Relaxed structures: NaFeAs

Biaxial strain was applied to NaFeAs in the (001) plane. Positive strain is tensile. Indices refer to the conventional cell of the ordered crystal (P4/nmm). The atoms and the rest of the lattice relaxed, so that the only stress is the imposed one.

NaFeAs (P4/nmm), relaxed in optB88-vdW (SIESTA):
{"group": "P4/nmm", "origin": 2, "cell": {"a": 3.925, "c": 6.765}, "sites": [["As", "2c", 0.25, 0.25, 0.8059], ["Fe", "2a", 0.25, 0.75, 0], ["Na", "2c", 0.25, 0.25, 0.3494]]}

NaFeAs (P4/nmm), -2.4% biaxial strain in the (001) plane, relaxed in PBEsol (VASP):
{"group": "P4/nmm", "origin": 2, "cell": {"a": 3.775, "c": 7.025}, "sites": [["As", "2c", 0.25, 0.25, 0.8125], ["Fe", "2a", 0.25, 0.75, 0], ["Na", "2c", 0.25, 0.25, 0.3501]]}

NaFeAs (P4/nmm), -1.2% biaxial strain in the (001) plane, relaxed in PBEsol (VASP):
{"group": "P4/nmm", "origin": 2, "cell": {"a": 3.821, "c": 6.934}, "sites": [["As", "2c", 0.25, 0.25, 0.8135], ["Fe", "2a", 0.25, 0.75, 0], ["Na", "2c", 0.25, 0.25, 0.3491]]}

NaFeAs (P4/nmm), -1.2% biaxial strain in the (001) plane, relaxed in optB88-vdW (SIESTA):
{"group": "P4/nmm", "origin": 2, "cell": {"a": 3.877, "c": 6.855}, "sites": [["As", "2c", 0.25, 0.25, 0.8044], ["Fe", "2a", 0.25, 0.75, 0], ["Na", "2c", 0.25, 0.25, 0.3509]]}

NaFeAs (P4/nmm), +1.2% biaxial strain in the (001) plane, relaxed in PBEsol (VASP):
{"group": "P4/nmm", "origin": 2, "cell": {"a": 3.914, "c": 6.76}, "sites": [["As", "2c", 0.25, 0.25, 0.816], ["Fe", "2a", 0.25, 0.75, 0], ["Na", "2c", 0.25, 0.25, 0.3469]]}

NaFeAs (P4/nmm), +1.2% biaxial strain in the (001) plane, relaxed in optB88-vdW (SIESTA):
{"group": "P4/nmm", "origin": 2, "cell": {"a": 3.971, "c": 6.687}, "sites": [["As", "2c", 0.25, 0.25, 0.8075], ["Fe", "2a", 0.25, 0.75, 0], ["Na", "2c", 0.25, 0.25, 0.3484]]}

NaFeAs (P4/nmm), +2.4% biaxial strain in the (001) plane, relaxed in PBEsol (VASP):
{"group": "P4/nmm", "origin": 2, "cell": {"a": 3.96, "c": 6.675}, "sites": [["As", "2c", 0.25, 0.25, 0.8174], ["Fe", "2a", 0.25, 0.75, 0], ["Na", "2c", 0.25, 0.25, 0.346]]}

NaFeAs (P4/nmm), +2.4% biaxial strain in the (001) plane, other dimensions held, relaxed in PBEsol (VASP):
{"group": "P4/nmm", "origin": 2, "cell": {"a": 3.96, "c": 6.845}, "sites": [["As", "2c", 0.25, 0.25, 0.8212], ["Fe", "2a", 0.25, 0.75, 0], ["Na", "2c", 0.25, 0.25, 0.3424]]}
